Relaxed structures: BaGa2O4

One point defect at a time was put into BaGa2O4: Ga vacancy; Ba vacancy. The perfect cell has 42 atoms. Its lattice was held, and the atoms relaxed.

BaGa2O4 (Ama2), relaxed in HSE06:
{"group": "Ama2", "cell": {"a": 8.896, "b": 9.3, "c": 5.373}, "sites": [["Ba", "4b", 0.25, 0.4999, 0.5021], ["Ga", "8c", 0.0532, 0.173, 0.4756], ["O", "4a", 0, 0, 0.3358], ["O", "4b", 0.25, 0.2011, 0.3809], ["O", "8c", 0.0409, 0.1762, 0.8165]]}

A neutral Ga vacancy in BaGa2O4 (Ama2), 42-atom cell, spin-polarized, relaxed in HSE06:
41
Lattice="8.8965 0 0 0 -4.6501 8.06 0 -4.6501 -8.06" pbc="T T T"
O 0.122 -4.862 -6.725
O 3.781 -4.752 -6.118
O 6.565 -5.832 -5.556
Ga 3.661 -3.118 -5.313
O 0.048 -6.178 -3.869
O 4.449 -6.374 -3.677
O 4.379 -3.174 -3.641
O 1.459 -2.247 -3.552
O 6.956 -2.196 -3.529
Ba 6.55 -4.782 -2.986
Ga 5.237 -1.736 -2.859
Ba 2.247 -4.67 -2.77
O 8.848 -7.577 -1.156
O 8.759 -4.532 -1.198
O 8.742 -1.552 -1.241
O 4.429 -7.833 -0.976
O 5.061 -1.842 -1.039
O 4.347 -4.781 -0.938
O 2.236 -2.858 -0.376
Ga 8.37 -6.067 -0.27
Ga 0.394 -3.013 -0.25
Ga 4.052 -3.123 -0.169
Ba 6.858 -9.24 -0.007
Ga 4.789 -6.31 -0.036
O 6.621 -6.287 0.231
O 0.272 -5.792 1.395
O 8.725 -3.142 1.5
O 4.406 -3.11 1.649
O 4.08 -6.357 1.67
Ga 8.436 -1.504 2.404
Ba 6.637 -4.709 2.479
Ga 4.754 -1.549 2.563
Ba 2.225 -4.669 2.709
O 1.765 -7.43 3.186
O 8.572 -4.503 4.298
O 4.807 -4.747 4.497
Ga 8.609 -6.196 5.003
O 2.219 -3.453 5.144
Ga 0.418 -3.058 5.133
Ga 4.05 -3.266 5.297
Ba 2.046 -4.697 7.87

A neutral Ga vacancy in BaGa2O4 (Ama2), 42-atom cell, spin-polarized, relaxed in PBEsol:
41
Lattice="8.8266 0 0 0 -4.6363 8.0066 0 -4.6363 -8.0066" pbc="T T T"
O 0.199 -4.849 -6.661
O 3.732 -4.739 -6.132
O 6.515 -5.665 -5.51
Ga 3.617 -3.117 -5.297
O 1.671 -2.844 -4.841
O 0.042 -6.122 -3.781
O 4.384 -6.314 -3.641
O 4.296 -3.175 -3.599
O 1.449 -2.22 -3.551
O 6.891 -2.249 -3.522
Ba 6.491 -4.785 -2.88
Ga 5.186 -1.726 -2.854
Ba 2.229 -4.663 -2.704
O 8.678 -4.518 -1.205
O 8.671 -1.515 -1.203
O 0.056 -7.58 -1.086
O 4.341 -7.84 -0.981
O 4.35 -4.759 -0.962
O 5.007 -1.777 -1.021
O 2.225 -2.877 -0.383
Ga 8.393 -6.06 -0.18
Ga 4.052 -3.11 -0.16
Ga 0.373 -3.015 -0.239
Ga 4.744 -6.31 -0.056
Ba 6.8 -9.159 -0.022
O 6.578 -6.363 0.155
O 0.225 -5.737 1.468
O 8.641 -3.072 1.522
O 4.04 -6.315 1.661
O 4.427 -3.109 1.651
Ba 6.628 -4.78 2.407
Ga 8.355 -1.459 2.445
Ga 4.728 -1.521 2.545
Ba 2.132 -4.642 2.595
O 8.428 -4.469 4.293
O 4.832 -4.719 4.421
Ga 8.511 -6.173 4.978
O 2.197 -3.544 5.047
Ga 0.415 -3.054 5.123
Ga 4.018 -3.269 5.214
Ba 2.106 -4.722 7.725

A neutral Ga vacancy in BaGa2O4 (Ama2), 42-atom cell, spin-polarized, relaxed in r2SCAN:
41
Lattice="8.8872 0 0 0 -4.6617 8.0003 0 -4.6617 -8.0003" pbc="T T T"
O 0.168 -4.903 -6.645
O 3.783 -4.761 -6.091
O 6.557 -5.785 -5.525
Ga 3.663 -3.128 -5.278
O 1.748 -2.846 -4.853
O 0.02 -6.19 -3.793
O 4.443 -6.383 -3.642
O 4.357 -3.187 -3.595
O 1.461 -2.216 -3.542
O 6.944 -2.221 -3.511
Ba 6.533 -4.81 -2.868
Ba 2.226 -4.703 -2.755
Ga 5.23 -1.744 -2.846
O 8.766 -4.536 -1.196
O 8.739 -1.545 -1.225
O 0.06 -7.59 -1.085
O 4.379 -7.868 -0.974
O 5.045 -1.828 -1.019
O 4.333 -4.791 -0.936
Ga 0.394 -3.02 -0.254
O 2.237 -2.881 -0.349
Ga 8.427 -6.072 -0.212
Ga 4.055 -3.134 -0.163
Ga 4.777 -6.336 -0.062
Ba 6.842 -9.223 -0.041
O 6.617 -6.326 0.076
O 0.181 -5.761 1.462
O 8.713 -3.109 1.501
O 4.426 -3.116 1.648
O 4.123 -6.373 1.667
Ba 6.628 -4.76 2.423
Ga 8.399 -1.501 2.433
Ga 4.759 -1.541 2.543
Ba 2.174 -4.685 2.619
O 8.501 -4.492 4.312
O 4.816 -4.764 4.455
Ga 8.587 -6.21 4.953
O 2.213 -3.486 5.051
Ga 0.418 -3.072 5.123
Ga 4.039 -3.285 5.225
Ba 2.11 -4.733 7.754

A neutral Ba vacancy in BaGa2O4 (Ama2), 42-atom cell, spin-polarized, relaxed in HSE06:
41
Lattice="8.8965 0 0 0 -4.6501 8.06 0 -4.6501 -8.06" pbc="T T T"
O 0.355 -4.635 -6.263
O 4.093 -4.635 -6.263
Ga 4.879 -6.087 -5.46
Ga 8.465 -6.087 -5.46
O 6.672 -5.574 -5.419
O 0.103 -6.231 -3.701
O 4.346 -6.231 -3.701
O 0.484 -2.882 -3.735
O 3.964 -2.882 -3.735
O 6.672 -2.252 -3.179
Ba 6.672 -4.774 -2.812
Ga 4.98 -1.652 -2.803
Ga 8.364 -1.652 -2.803
Ba 2.224 -4.584 -2.594
O 0.462 -7.598 -1.052
O 3.986 -7.598 -1.052
O 4.677 -1.594 -0.993
O 8.668 -1.594 -0.993
O 4.545 -4.616 -0.923
O 8.799 -4.616 -0.923
O 6.672 -6.675 -0.843
O 2.224 -2.917 -0.325
Ga 4.956 -6.264 -0.239
Ga 8.389 -6.264 -0.239
Ba 2.224 -0.138 -0.189
Ga 0.404 -3.076 -0.042
Ga 4.045 -3.076 -0.042
O 4.994 -6.42 1.576
O 8.351 -6.42 1.576
O 4.73 -2.961 1.634
O 8.615 -2.961 1.634
O 2.224 -7.356 1.84
Ga 0.428 -7.602 2.519
Ga 4.02 -7.602 2.519
Ba 6.672 -4.627 2.573
O 4.996 -4.588 4.611
O 8.349 -4.588 4.611
O 2.224 -3.685 5.138
Ga 0.351 -3.167 5.201
Ga 4.097 -3.167 5.201
Ba 6.672 -4.653 8.035

A neutral Ba vacancy in BaGa2O4 (Ama2), 42-atom cell, spin-polarized, relaxed in PBEsol:
41
Lattice="8.8266 0 0 0 -4.6363 8.0066 0 -4.6363 -8.0066" pbc="T T T"
O 0.225 -4.608 -6.273
O 4.188 -4.608 -6.273
Ga 4.802 -6.104 -5.402
Ga 8.438 -6.104 -5.402
O 6.62 -5.677 -5.344
O 0.5 -2.89 -3.701
O 3.914 -2.89 -3.701
O 0.17 -6.199 -3.648
O 4.244 -6.199 -3.648
O 6.62 -2.261 -3.258
Ba 6.62 -4.77 -2.82
Ga 4.941 -1.64 -2.801
Ga 8.299 -1.64 -2.801
Ba 2.207 -4.573 -2.592
O 0.352 -7.633 -1.002
O 4.061 -7.633 -1.002
O 4.478 -4.589 -0.954
O 8.762 -4.589 -0.954
O 4.709 -1.575 -0.971
O 8.531 -1.575 -0.971
O 6.62 -6.585 -0.84
O 2.207 -2.832 -0.398
Ga 4.901 -6.208 -0.213
Ga 8.339 -6.208 -0.213
Ga 0.4 -3.043 -0.054
Ga 4.013 -3.043 -0.054
Ba 6.62 -9.187 0.003
O 4.973 -6.372 1.603
O 8.267 -6.372 1.603
O 2.207 -7.376 1.733
O 4.617 -3.011 1.662
O 8.623 -3.011 1.662
Ga 0.524 -7.555 2.477
Ga 3.889 -7.555 2.477
Ba 6.62 -4.583 2.571
O 4.997 -4.548 4.589
O 8.243 -4.548 4.589
O 2.207 -3.802 5.187
Ga 0.467 -3.191 5.158
Ga 3.947 -3.191 5.158
Ba 2.207 -4.719 7.815

A neutral Ba vacancy in BaGa2O4 (Ama2), 42-atom cell, spin-polarized, relaxed in r2SCAN:
41
Lattice="8.8872 0 0 0 -4.6617 8.0003 0 -4.6617 -8.0003" pbc="T T T"
O 0.303 -4.647 -6.238
O 4.14 -4.647 -6.238
Ga 4.867 -6.12 -5.412
Ga 8.464 -6.12 -5.412
O 6.665 -5.637 -5.366
O 0.129 -6.238 -3.659
O 4.315 -6.238 -3.659
O 0.48 -2.908 -3.695
O 3.964 -2.908 -3.695
O 6.665 -2.21 -3.22
Ba 6.665 -4.747 -2.806
Ga 4.968 -1.648 -2.795
Ga 8.362 -1.648 -2.795
Ba 2.222 -4.618 -2.589
O 0.412 -7.642 -1.017
O 4.031 -7.642 -1.017
O 4.689 -1.6 -0.98
O 8.642 -1.6 -0.98
O 4.537 -4.62 -0.927
O 8.794 -4.62 -0.927
O 6.665 -6.648 -0.833
O 2.222 -2.919 -0.346
Ga 4.948 -6.258 -0.23
Ga 8.383 -6.258 -0.23
Ba 2.222 -0.145 -0.202
Ba 6.665 -9.286 -0.038
Ga 0.408 -3.08 -0.048
Ga 4.036 -3.08 -0.048
O 4.978 -6.43 1.582
O 8.353 -6.43 1.582
O 4.691 -2.988 1.64
O 8.64 -2.988 1.64
O 2.222 -7.438 1.801
Ga 0.472 -7.62 2.493
Ga 3.972 -7.62 2.493
Ba 6.665 -4.628 2.555
O 4.978 -4.589 4.577
O 8.353 -4.589 4.577
O 2.222 -3.695 5.161
Ga 0.402 -3.179 5.154
Ga 4.042 -3.179 5.154
